Relaxed structures: ZrRhGe

Films of ZrRhGe with (010) faces were cut to different thicknesses. Each has the bulk's composition, and bare surfaces. The in-plane lattice was held at the bulk's, and all atoms relaxed.

ZrRhGe (Pnma), relaxed in r2SCAN (VASP):
{"group": "Pnma", "cell": {"a": 6.627, "b": 3.999, "c": 7.571}, "sites": [["Ge", "4c", 0.2336, 0.75, 0.6144], ["Rh", "4c", 0.1451, 0.25, 0.4331], ["Zr", "4c", 0.021, 0.25, 0.8081]]}

ZrRhGe (Pnma), relaxed in PBEsol (GPAW):
{"group": "Pnma", "cell": {"a": 6.57, "b": 3.976, "c": 7.535}, "sites": [["Ge", "4c", 0.2345, 0.75, 0.6158], ["Rh", "4c", 0.1458, 0.25, 0.4344], ["Zr", "4c", 0.022, 0.25, 0.8091]]}

The (010) surface of ZrRhGe (Pnma), 4.0 Å film, relaxed in r2SCAN (VASP):
12
Lattice="7.5707 0 0 0 6.6272 0 0 0 14.988" pbc="T T F"
Ge 0.792 1.855 6.11
Ge 2.993 5.169 6.11
Rh 3.306 1.17 6.747
Rh 0.479 4.484 6.747
Zr 6.106 0.124 6.897
Zr 5.25 3.438 6.897
Zr 2.32 3.189 8.091
Zr 1.465 6.503 8.091
Rh 7.092 2.143 8.241
Rh 4.264 5.457 8.241
Ge 4.578 1.459 8.878
Ge 6.778 4.772 8.878

The (010) surface of ZrRhGe (Pnma), 4.0 Å film, relaxed in PBEsol (GPAW):
12
Lattice="7.5352 0 0 0 6.5704 0 0 0 14.988" pbc="T T F"
Ge 0.83 1.838 6.103
Ge 2.938 5.123 6.103
Rh 3.3 1.158 6.76
Rh 0.467 4.443 6.76
Zr 6.091 0.119 6.881
Zr 5.212 3.404 6.881
Zr 2.323 3.166 8.107
Zr 1.444 6.451 8.107
Rh 7.068 2.128 8.228
Rh 4.235 5.413 8.228
Ge 4.597 1.447 8.885
Ge 6.705 4.733 8.885

The (010) surface of ZrRhGe (Pnma), 6.0 Å film, relaxed in r2SCAN (VASP):
18
Lattice="7.5707 0 0 0 6.6272 0 0 0 16.9761" pbc="T T F"
Ge 0.414 2.185 6.223
Ge 3.371 5.499 6.223
Rh 2.859 1.396 6.508
Rh 0.926 4.71 6.508
Zr 5.111 3.099 6.7
Zr 6.245 6.413 6.7
Ge 4.347 1.039 8.488
Rh 6.858 1.739 8.488
Zr 2.219 3.301 8.488
Ge 7.009 4.352 8.488
Rh 4.498 5.053 8.488
Zr 1.566 6.614 8.488
Zr 5.111 3.099 10.276
Zr 6.245 6.413 10.276
Rh 2.859 1.396 10.468
Rh 0.926 4.71 10.468
Ge 0.414 2.185 10.753
Ge 3.371 5.499 10.753

The (010) surface of ZrRhGe (Pnma), 6.0 Å film, relaxed in PBEsol (GPAW):
18
Lattice="7.5352 0 0 0 6.5704 0 0 0 16.9761" pbc="T T F"
Ge 0.411 2.184 6.236
Ge 3.356 5.469 6.236
Rh 2.848 1.402 6.51
Rh 0.919 4.687 6.51
Zr 5.08 3.056 6.707
Zr 6.223 6.341 6.707
Zr 1.54 0 8.488
Ge 4.321 1.007 8.488
Rh 6.829 1.697 8.488
Zr 2.228 3.285 8.488
Ge 6.982 4.292 8.488
Rh 4.474 4.982 8.488
Zr 5.08 3.056 10.269
Zr 6.223 6.341 10.269
Rh 2.848 1.402 10.466
Rh 0.919 4.687 10.466
Ge 0.411 2.184 10.74
Ge 3.356 5.469 10.74

The (010) surface of ZrRhGe (Pnma), 8.0 Å film, relaxed in r2SCAN (VASP):
24
Lattice="7.5707 0 0 0 6.6272 0 0 0 18.9641" pbc="T T F"
Ge 0.939 1.899 6.121
Ge 2.847 5.212 6.121
Zr 6.232 0.175 6.727
Rh 3.217 1.015 6.69
Zr 5.124 3.489 6.727
Rh 0.568 4.329 6.69
Rh 7.012 2.127 8.25
Rh 4.344 5.44 8.25
Zr 2.259 3.214 8.399
Zr 1.526 6.528 8.399
Ge 4.559 1.462 8.613
Ge 6.797 4.776 8.613
Ge 0.774 1.851 10.351
Ge 3.012 5.165 10.351
Zr 6.045 0.099 10.565
Zr 5.311 3.413 10.565
Rh 3.227 1.187 10.714
Rh 0.558 4.5 10.714
Zr 2.447 3.138 12.237
Zr 1.339 6.452 12.237
Rh 7.003 2.299 12.275
Rh 4.353 5.612 12.275
Ge 4.724 1.415 12.843
Ge 6.632 4.728 12.843

The (010) surface of ZrRhGe (Pnma), 8.0 Å film, relaxed in PBEsol (GPAW):
24
Lattice="7.5352 0 0 0 6.5704 0 0 0 18.9641" pbc="T T F"
Ge 0.958 1.875 6.146
Ge 2.81 5.16 6.146
Zr 6.215 0.184 6.743
Rh 3.235 1.011 6.683
Zr 5.088 3.469 6.743
Rh 0.532 4.296 6.683
Rh 6.983 2.146 8.259
Rh 4.32 5.431 8.259
Zr 2.258 3.187 8.411
Zr 1.509 6.473 8.411
Ge 4.544 1.471 8.628
Ge 6.758 4.756 8.628
Ge 0.777 1.814 10.336
Ge 2.991 5.099 10.336
Zr 6.026 0.098 10.553
Zr 5.277 3.383 10.553
Rh 3.215 1.139 10.705
Rh 0.553 4.425 10.705
Zr 2.447 3.101 12.221
Zr 1.321 6.386 12.221
Rh 7.003 2.274 12.281
Rh 4.3 5.56 12.281
Ge 4.726 1.41 12.818
Ge 6.577 4.696 12.818
